Computed properties of Ge3S2Se (Cmcm)

Ge3S2Se was modelled from Pb3S2Se (Cmcm; itself made from PbS by substitution) by replacing Pb by Ge.

Method
r2SCAN: meta-GGA DFT (our DFT code), gave the structure
HSE06: hybrid DFT (VASP), at the r2SCAN geometry
PBEsol: plane-wave DFT (our DFT code), relaxed for itself
PET-OMAD-S: machine-learned potential, relaxed for itself

Computing times, on virtual CPUs of a shared AMD EPYC server
Method | k-points | One run
r2SCAN (our DFT code) | 5×5×5 | 72 s on 1 CPU
r2SCAN (VASP) | 5×5×5 | not given
PBEsol (our DFT code) | 5×5×5 | 31 s on 1 CPU
r2SCAN+rVV10 (our DFT code) | 5×5×5 | 50 s on 1 CPU
TASK (GPAW) | 5×5×5 | not given
HSE06 (VASP) | 3×3×3 | not given
PET-OMAD-S | n/a | under 1 s on 1 CPU
One run is the wall time to compute the 12-atom cell from scratch, at fixed geometry with those k-points, plus any analysis of its bands, orbitals and charges, which differs between methods. Semilocal runs correct the energies, forces and stresses of HSE06 (VASP) for a coarse k-mesh, and a single run's time leaves them out.

A machine-learned potential finds that this structure, once disturbed, distorts and gains at least 25 meV per atom. The formation energy's elemental references include the S8 molecule. The HSE06 k-mesh is coarse, which can put its gap about 0.1 eV off.

Structure
Orthorhombic, Cmcm (No. 63), with a = 5.508 Å, b = 16.870 Å, c = 5.536 Å
S 4c (0, 0.0744, 1/4), 4c (0, 0.7416, 1/4)
Se 4c (0, 0.4100, 1/4)
Ge 4c (0, 0.5977, 1/4), 4c (0, 0.2575, 1/4), 4c (0, 0.0690, 3/4)

Properties
Property | Method and value
Band gap (eV) | r2SCAN gives 0.42, HSE06 gives 0.59
Formation energy (eV/atom) | r2SCAN gives −0.152, PBEsol gives −0.259, PET-OMAD-S gives −0.259
Volume per atom (Å³) | r2SCAN gives 21.44, PBEsol gives 19.92, PET-OMAD-S gives 20.08
Harmonic-mean electron mass (m_e) | r2SCAN gives 0.162
Harmonic-mean hole mass (m_e) | r2SCAN gives 0.11
Highest TO phonon at Γ (cm⁻¹) | PBEsol gives 199, PET-OMAD-S gives 223

In r2SCAN the gap is nearly direct; the conduction edge is mainly Ge p. The hybrid M08-HX in the program VASP has no result, as it failed a test of convergence.

Stability
The polar vibrations of monochalcogenides of Ge, Sn or Pb are sensitive to the pseudopotential, the basis and, with a narrow gap or none, the k-mesh. Under one functional, two programs can differ on them by tens of cm⁻¹, and even on whether the cell is stable, so a difference between methods needn't come from the functional. At 0 K, PBEsol finds it unstable, with imaginary vibration at the zone centre (down to 97i cm⁻¹).